Relaxed structures: Hf3Zr2N5

Biaxial strain was applied to Hf3Zr2N5 in the (100) plane. Positive strain is tensile. Indices refer to the conventional cell of the ordered crystal (Immm). On the cubic axes of the simpler crystal in which Zr and Hf aren't told apart, (100) is of the type {110}. The atoms and the rest of the lattice relaxed, so that the only stress is the imposed one.

Hf3Zr2N5 (Immm), -2% biaxial strain in the (100) plane, relaxed in r2SCAN (VASP):
{"group": "Immm", "cell": {"a": 3.256, "b": 4.452, "c": 15.748}, "sites": [["Hf", "2c", 0, 0, 0.5], ["Hf", "4i", 0, 0, 0.3006], ["N", "2b", 0, 0.5, 0.5], ["N", "4j", 0, 0.5, 0.0997], ["N", "4j", 0, 0.5, 0.2966], ["Zr", "4i", 0, 0, 0.1]]}

Hf3Zr2N5 (Immm), -2% biaxial strain in the (100) plane, relaxed in PBE (VASP):
{"group": "Immm", "cell": {"a": 3.269, "b": 4.469, "c": 15.805}, "sites": [["Hf", "2c", 0, 0, 0.5], ["Hf", "4i", 0, 0, 0.3005], ["N", "2b", 0, 0.5, 0.5], ["N", "4j", 0, 0.5, 0.0997], ["N", "4j", 0, 0.5, 0.297], ["Zr", "4i", 0, 0, 0.1]]}

Hf3Zr2N5 (Immm), -1% biaxial strain in the (100) plane, relaxed in r2SCAN (VASP):
{"group": "Immm", "cell": {"a": 3.233, "b": 4.497, "c": 15.909}, "sites": [["Hf", "2c", 0, 0, 0.5], ["Hf", "4i", 0, 0, 0.3006], ["N", "2b", 0, 0.5, 0.5], ["N", "4j", 0, 0.5, 0.0997], ["N", "4j", 0, 0.5, 0.2964], ["Zr", "4i", 0, 0, 0.1]]}

Hf3Zr2N5 (Immm), -1% biaxial strain in the (100) plane, relaxed in PBE (VASP):
{"group": "Immm", "cell": {"a": 3.246, "b": 4.514, "c": 15.967}, "sites": [["Hf", "2c", 0, 0, 0.5], ["Hf", "4i", 0, 0, 0.3005], ["N", "2b", 0, 0.5, 0.5], ["N", "4j", 0, 0.5, 0.0997], ["N", "4j", 0, 0.5, 0.2969], ["Zr", "4i", 0, 0, 0.1]]}

Hf3Zr2N5 (Immm), +1% biaxial strain in the (100) plane, relaxed in r2SCAN (VASP):
{"group": "Immm", "cell": {"a": 3.188, "b": 4.588, "c": 16.23}, "sites": [["Hf", "2c", 0, 0, 0.5], ["Hf", "4i", 0, 0, 0.3007], ["N", "2b", 0, 0.5, 0.5], ["N", "4j", 0, 0.5, 0.0997], ["N", "4j", 0, 0.5, 0.2962], ["Zr", "4i", 0, 0, 0.1001]]}

Hf3Zr2N5 (Immm), +1% biaxial strain in the (100) plane, relaxed in PBE (VASP):
{"group": "Immm", "cell": {"a": 3.2, "b": 4.606, "c": 16.289}, "sites": [["Hf", "2c", 0, 0, 0.5], ["Hf", "4i", 0, 0, 0.3006], ["N", "2b", 0, 0.5, 0.5], ["N", "4j", 0, 0.5, 0.0997], ["N", "4j", 0, 0.5, 0.2967], ["Zr", "4i", 0, 0, 0.1001]]}

Hf3Zr2N5 (Immm), +2% biaxial strain in the (100) plane, relaxed in r2SCAN (VASP):
{"group": "Immm", "cell": {"a": 3.168, "b": 4.634, "c": 16.391}, "sites": [["Hf", "2c", 0, 0, 0.5], ["Hf", "4i", 0, 0, 0.3007], ["N", "2b", 0, 0.5, 0.5], ["N", "4j", 0, 0.5, 0.0997], ["N", "4j", 0, 0.5, 0.296], ["Zr", "4i", 0, 0, 0.1001]]}

Hf3Zr2N5 (Immm), +2% biaxial strain in the (100) plane, relaxed in PBE (VASP):
{"group": "Immm", "cell": {"a": 3.18, "b": 4.651, "c": 16.451}, "sites": [["Hf", "2c", 0, 0, 0.5], ["Hf", "4i", 0, 0, 0.3006], ["N", "2b", 0, 0.5, 0.5], ["N", "4j", 0, 0.5, 0.0997], ["N", "4j", 0, 0.5, 0.2966], ["Zr", "4i", 0, 0, 0.1001]]}

Hf3Zr2N5 (Immm), +2% biaxial strain in the (100) plane, other dimensions held, relaxed in r2SCAN (VASP):
{"group": "Immm", "cell": {"a": 3.21, "b": 4.634, "c": 16.391}, "sites": [["Hf", "2c", 0, 0, 0.5], ["Hf", "4i", 0, 0, 0.3006], ["N", "2b", 0, 0.5, 0.5], ["N", "4j", 0, 0.5, 0.0997], ["N", "4j", 0, 0.5, 0.2959], ["Zr", "4i", 0, 0, 0.1]]}

Hf3Zr2N5 (Immm), +2% biaxial strain in the (100) plane, other dimensions held, relaxed in PBE (VASP):
{"group": "Immm", "cell": {"a": 3.222, "b": 4.651, "c": 16.451}, "sites": [["Hf", "2c", 0, 0, 0.5], ["Hf", "4i", 0, 0, 0.3006], ["N", "2b", 0, 0.5, 0.5], ["N", "4j", 0, 0.5, 0.0997], ["N", "4j", 0, 0.5, 0.2965], ["Zr", "4i", 0, 0, 0.1]]}
